Relaxed structures: LuBiO4

One point defect at a time was put into LuBiO4: Lu vacancy; He interstitial. The perfect cell has 24 atoms. Its lattice was held, and the atoms relaxed.

LuBiO4 (C2/c), relaxed in HSE06:
{"group": "C2/c", "cell": {"a": 7.214, "b": 11.02, "c": 5.193, "beta": 132.38}, "sites": [["Bi", "4e", 0, 0.391, 0.75], ["Lu", "4e", 0, 0.1332, 0.25], ["O", "8f", 0.182, 0.2828, 0.6724], ["O", "8f", 0.2479, 0.029, 0.772]]}

A neutral Lu vacancy in LuBiO4 (C2/c), 24-atom cell, spin-polarized, relaxed in HSE06:
23
Lattice="-0.1108 -5.5099 -3.8355 -0.1108 5.5099 -3.8355 7.214 0 -0.0075" pbc="T T T"
O 0.124 -0.571 -6.705
O 4.899 -0.571 -6.725
O 2.542 0.04 -5.313
O 2.807 3.107 -5.105
O 5.916 3.178 -5.074
Bi 0.789 -1.125 -4.795
Lu 4.359 -1.403 -4.702
O 6.061 0.421 -4.732
O 2.326 -2.403 -4.489
O 6.431 -2.332 -4.528
O 4.385 -3.251 -3.437
O 0.615 2.525 -3.088
O 0.746 -0.243 -2.965
Lu 6.229 -4.056 -2.883
Bi 2.622 -3.915 -2.879
Bi 6.229 1.139 -2.883
O 4.498 -0.243 -2.794
O 4.629 2.525 -2.671
O 0.86 -3.251 -2.322
Lu 0.885 -1.403 -1.057
Bi 4.455 -1.125 -0.964
O 6.397 0.421 -1.035
O 2.703 0.04 -0.446

A neutral Lu vacancy in LuBiO4 (C2/c), 24-atom cell, spin-polarized, relaxed in r2SCAN:
23
Lattice="-0.1167 -5.4885 -3.8797 -0.1167 5.4885 -3.8797 7.1654 0 0.0049" pbc="T T T"
O 0.243 -0.539 -6.797
O 4.723 -0.539 -6.779
O 2.568 0.085 -5.316
O 2.749 3.107 -5.17
O 5.854 3.099 -5.064
Lu 4.343 -1.403 -4.768
Bi 0.778 -1.097 -4.846
O 6.052 0.372 -4.789
O 6.394 -2.39 -4.627
O 2.334 -2.381 -4.525
O 4.385 -3.212 -3.448
O 0.644 2.526 -3.153
O 0.725 -0.253 -2.965
Lu 6.182 -4.117 -2.906
Bi 2.6 -3.894 -2.908
O 4.474 -0.253 -2.851
Bi 6.182 1.176 -2.906
O 4.555 2.526 -2.663
O 0.814 -3.212 -2.368
Lu 0.856 -1.403 -1.048
Bi 4.421 -1.097 -0.97
O 6.312 0.372 -1.022
O 2.631 0.085 -0.5

A neutral He interstitial in LuBiO4 (C2/c), 24-atom cell, relaxed in HSE06:
25
Lattice="-0.1108 -5.5099 -3.8355 -0.1108 5.5099 -3.8355 7.214 0 -0.0075" pbc="T T T"
O 4.264 -0.301 -6.784
Bi 2.511 1.146 -6.715
O 0.759 -0.301 -6.646
O 2.341 -2.397 -5.095
O 5.932 3.13 -5.114
Lu 4.36 -1.496 -4.793
Bi 0.788 -1.172 -4.78
O 2.63 0.313 -4.826
O 6.13 0.308 -4.763
Lu 0.774 4.013 -4.801
O 6.416 -2.38 -4.488
O 2.792 3.113 -4.499
O 4.185 -3.119 -3.179
O 0.593 2.355 -3.194
Lu 6.229 -3.99 -2.883
O 0.852 -0.324 -2.924
Bi 6.229 1.144 -2.883
Lu 2.622 1.477 -2.879
He 6.229 4.025 -2.883
O 4.392 -0.324 -2.835
O 1.059 -3.119 -2.58
O 4.651 2.355 -2.564
Bi 4.456 -1.172 -0.979
O 6.328 0.308 -1.004
O 2.614 0.313 -0.933

A neutral He interstitial in LuBiO4 (C2/c), 24-atom cell, relaxed in PBEsol:
25
Lattice="-0.1134 -5.4617 -3.8735 -0.1134 5.4617 -3.8735 7.1557 0 -0.0009" pbc="T T T"
O 0.748 -0.275 -6.754
O 4.222 -0.275 -6.804
Bi 2.485 1.149 -6.779
O 2.339 -2.429 -5.13
O 5.904 3.046 -5.138
Lu 4.322 -1.475 -4.84
Bi 0.775 -1.16 -4.825
O 2.583 0.285 -4.839
O 6.095 0.281 -4.841
Lu 0.761 3.987 -4.845
O 2.745 3.033 -4.555
O 6.335 -2.415 -4.547
O 4.176 -3.036 -3.193
O 0.617 2.381 -3.22
Lu 6.176 -3.97 -2.906
O 0.827 -0.3 -2.912
O 4.37 -0.3 -2.899
Bi 6.176 1.138 -2.906
Lu 2.598 1.452 -2.905
He 6.176 4.003 -2.906
O 1.021 -3.036 -2.618
O 4.58 2.381 -2.591
Bi 4.422 -1.16 -0.986
O 2.613 0.285 -0.972
O 6.257 0.281 -0.971

A neutral He interstitial in LuBiO4 (C2/c), 24-atom cell, relaxed in r2SCAN:
25
Lattice="-0.1167 -5.4885 -3.8797 -0.1167 5.4885 -3.8797 7.1654 0 0.0049" pbc="T T T"
O 0.754 -0.292 -6.757
O 4.211 -0.292 -6.819
Bi 2.483 1.14 -6.788
O 5.893 3.088 -5.156
O 2.323 -2.416 -5.149
Lu 0.759 3.998 -4.852
Lu 4.324 -1.49 -4.843
Bi 0.773 -1.152 -4.834
O 2.578 0.301 -4.849
O 6.103 0.297 -4.838
O 6.355 -2.401 -4.535
O 2.759 3.073 -4.547
O 4.163 -3.077 -3.209
O 0.598 2.369 -3.236
Lu 6.182 -3.978 -2.906
O 0.82 -0.316 -2.923
O 4.379 -0.316 -2.892
Bi 6.182 1.13 -2.906
Lu 2.6 1.468 -2.908
He 6.182 4.02 -2.906
O 1.036 -3.077 -2.607
O 4.601 2.369 -2.58
Bi 4.426 -1.152 -0.982
O 2.621 0.301 -0.967
O 6.261 0.297 -0.973
